Relaxed structures: FeCo3Pd3

Films of FeCo3Pd3 with (100) faces were cut to different thicknesses. Each has the bulk's composition, and bare surfaces. Indices refer to the conventional cell of the ordered crystal (Imm2). The in-plane lattice was held at the bulk's, and all atoms relaxed.

The (100) surface of FeCo3Pd3 (Imm2), 4.0 Å film, spin-polarized, relaxed in PBEsol:
21
Lattice="3.5458 0 0 0 18.7352 0 0 0 15.6412" pbc="T T F"
Pd 1.773 17.227 6.442
Pd 1.773 9.474 6.504
Pd 1.773 12.165 6.497
Co 1.773 1.334 6.704
Co 1.773 4.134 6.692
Fe 1.773 6.541 6.654
Co 1.773 14.683 6.705
Pd 0 2.746 7.821
Co 0 5.313 7.821
Pd 0 7.937 7.821
Co 0 10.823 7.821
Co 0 13.495 7.821
Fe 0 15.968 7.821
Pd 0 18.69 7.821
Co 1.773 1.334 8.937
Co 1.773 4.134 8.95
Co 1.773 14.683 8.936
Fe 1.773 6.541 8.987
Pd 1.773 9.474 9.138
Pd 1.773 12.165 9.144
Pd 1.773 17.227 9.2

The (100) surface of FeCo3Pd3 (Imm2), 5.3 Å film, spin-polarized, relaxed in PBEsol:
28
Lattice="3.5458 0 0 0 18.7352 0 0 0 16.9618" pbc="T T F"
Pd 1.773 17.193 6.446
Pd 1.773 9.499 6.486
Fe 1.773 6.529 6.635
Pd 1.773 12.172 6.595
Co 1.773 1.363 6.691
Co 1.773 4.151 6.661
Co 1.773 14.683 6.868
Pd 0 2.741 7.662
Co 0 5.304 7.716
Pd 0 7.945 7.724
Pd 0 18.726 7.71
Co 0 10.746 7.878
Co 0 13.493 7.919
Fe 0 15.969 7.852
Co 1.773 4.125 9.043
Co 1.773 1.379 9.084
Fe 1.773 6.601 9.11
Co 1.773 14.672 9.245
Pd 1.773 17.313 9.238
Pd 1.773 9.359 9.252
Pd 1.773 12.108 9.3
Co 0 5.315 10.094
Co 0 10.73 10.271
Co 0 13.519 10.301
Fe 0 15.897 10.326
Pd 0 2.805 10.367
Pd 0 0.131 10.475
Pd 0 7.825 10.516

The (100) surface of FeCo3Pd3 (Imm2), 6.6 Å film, spin-polarized, relaxed in PBEsol:
35
Lattice="3.5458 0 0 0 18.7352 0 0 0 18.2824" pbc="T T F"
Pd 1.773 17.206 6.443
Pd 1.773 9.476 6.477
Pd 1.773 12.174 6.53
Co 1.773 1.416 6.725
Fe 1.773 6.474 6.684
Co 1.773 4.131 6.76
Co 1.773 14.681 6.788
Pd 0 0.018 7.702
Pd 0 7.919 7.723
Pd 0 2.752 7.784
Co 0 5.304 7.845
Co 0 10.776 7.826
Fe 0 15.936 7.807
Co 0 13.517 7.867
Co 1.773 1.299 9.141
Co 1.773 4.18 9.141
Fe 1.773 6.596 9.141
Pd 1.773 9.426 9.141
Pd 1.773 12.115 9.141
Co 1.773 14.665 9.141
Pd 1.773 17.29 9.141
Co 0 5.304 10.437
Co 0 13.517 10.416
Pd 0 2.752 10.498
Co 0 10.776 10.456
Fe 0 15.936 10.476
Pd 0 0.018 10.58
Pd 0 7.919 10.559
Co 1.773 4.131 11.522
Co 1.773 14.681 11.495
Co 1.773 1.416 11.558
Fe 1.773 6.474 11.598
Pd 1.773 9.476 11.805
Pd 1.773 12.174 11.753
Pd 1.773 17.206 11.839
